Relaxed structures: SrCaAg

Films of SrCaAg were cut with (100) or (110) faces. Each has the bulk's composition, and bare surfaces. The in-plane lattice was held at the bulk's, and all atoms relaxed.

SrCaAg (I4mm), relaxed in optPBE-vdW (VASP):
{"group": "I4mm", "cell": {"a": 3.87, "c": 13.638}, "sites": [["Ag", "2a", 0, 0, 0.648], ["Ca", "2a", 0, 0, 0.2711], ["Sr", "2a", 0, 0, 0.9991]]}

The (100) surface of SrCaAg (I4mm), 9.5 Å film, relaxed in r2SCAN (VASP):
15
Lattice="3.8449 0 0 0 13.8342 0 0 0 20.5867" pbc="T T F"
Sr 1.922 7.067 6.403
Ca 1.922 3.264 6.587
Ag 1.922 11.554 6.685
Ag 0 5.009 8.228
Sr 0 13.751 8.269
Ca 0 10.032 8.484
Ca 1.922 3.219 10.293
Sr 1.922 6.843 10.293
Ag 1.922 11.833 10.293
Ca 0 10.032 12.103
Sr 0 13.751 12.318
Ag 0 5.009 12.359
Ag 1.922 11.554 13.902
Ca 1.922 3.264 14
Sr 1.922 7.067 14.184

The (100) surface of SrCaAg (I4mm), 9.5 Å film, relaxed in PBEsol (VASP):
15
Lattice="3.7935 0 0 0 13.528 0 0 0 20.5867" pbc="T T F"
Sr 1.897 6.958 6.439
Ca 1.897 3.196 6.631
Ag 1.897 11.251 6.729
Ag 0 4.921 8.257
Sr 0 13.443 8.276
Ca 0 9.785 8.519
Ca 1.897 3.137 10.293
Sr 1.897 6.703 10.293
Ag 1.897 11.575 10.293
Ca 0 9.785 12.068
Ag 0 4.921 12.33
Sr 0 13.443 12.311
Ag 1.897 11.251 13.858
Ca 1.897 3.196 13.956
Sr 1.897 6.958 14.148

The (100) surface of SrCaAg (I4mm), 9.5 Å film, relaxed in optPBE-vdW (VASP):
15
Lattice="3.8705 0 0 0 13.636 0 0 0 20.5867" pbc="T T F"
Sr 1.935 7.042 6.36
Ca 1.935 3.198 6.554
Ag 1.935 11.325 6.615
Ag 0 4.941 8.235
Sr 0 13.578 8.231
Ca 0 9.864 8.487
Ca 1.935 3.121 10.293
Sr 1.935 6.784 10.293
Ag 1.935 11.683 10.293
Ca 0 9.864 12.1
Ag 0 4.941 12.352
Sr 0 13.578 12.356
Ca 1.935 3.198 14.033
Ag 1.935 11.325 13.971
Sr 1.935 7.042 14.226

The (110) surface of SrCaAg (I4mm), 10.7 Å film, relaxed in r2SCAN (VASP):
12
Lattice="5.4375 0 0 -2.7188 6.9171 0 0 0 21.0469" pbc="T T F"
Sr 2.719 0.001 6.283
Ca 0 3.147 6.576
Ag 2.719 4.854 6.697
Ag 0 4.94 9.052
Ca 2.719 3.177 9.237
Sr 2.719 6.895 9.167
Ca 0 3.177 11.81
Sr 0 6.895 11.88
Ag 2.719 4.94 11.995
Ag 0 4.854 14.35
Ca 2.719 3.147 14.471
Sr 0 0.001 14.764

The (110) surface of SrCaAg (I4mm), 10.7 Å film, relaxed in PBEsol (VASP):
12
Lattice="5.3648 0 0 -2.6824 6.764 0 0 0 21.0469" pbc="T T F"
Sr 2.682 0.007 6.341
Ca 0 3.065 6.61
Ag 2.682 4.749 6.748
Ag 0 4.83 9.059
Sr 2.682 6.758 9.188
Ca 2.682 3.095 9.251
Ca 0 3.095 11.796
Sr 0 6.758 11.859
Ag 2.682 4.83 11.988
Ag 0 4.749 14.299
Ca 2.682 3.065 14.437
Sr 0 0.007 14.705

The (110) surface of SrCaAg (I4mm), 10.7 Å film, relaxed in optPBE-vdW (VASP):
12
Lattice="5.4737 0 0 -2.7368 6.818 0 0 0 21.0469" pbc="T T F"
Sr 2.737 0.05 6.247
Ca 0 3.092 6.552
Ag 2.737 4.768 6.597
Sr 0 0.014 9.136
Ag 0 4.856 9.101
Ca 2.737 3.087 9.206
Ca 0 3.087 11.841
Sr 2.737 0.014 11.911
Ag 2.737 4.856 11.946
Ca 2.737 3.092 14.495
Ag 0 4.768 14.45
Sr 0 0.05 14.8
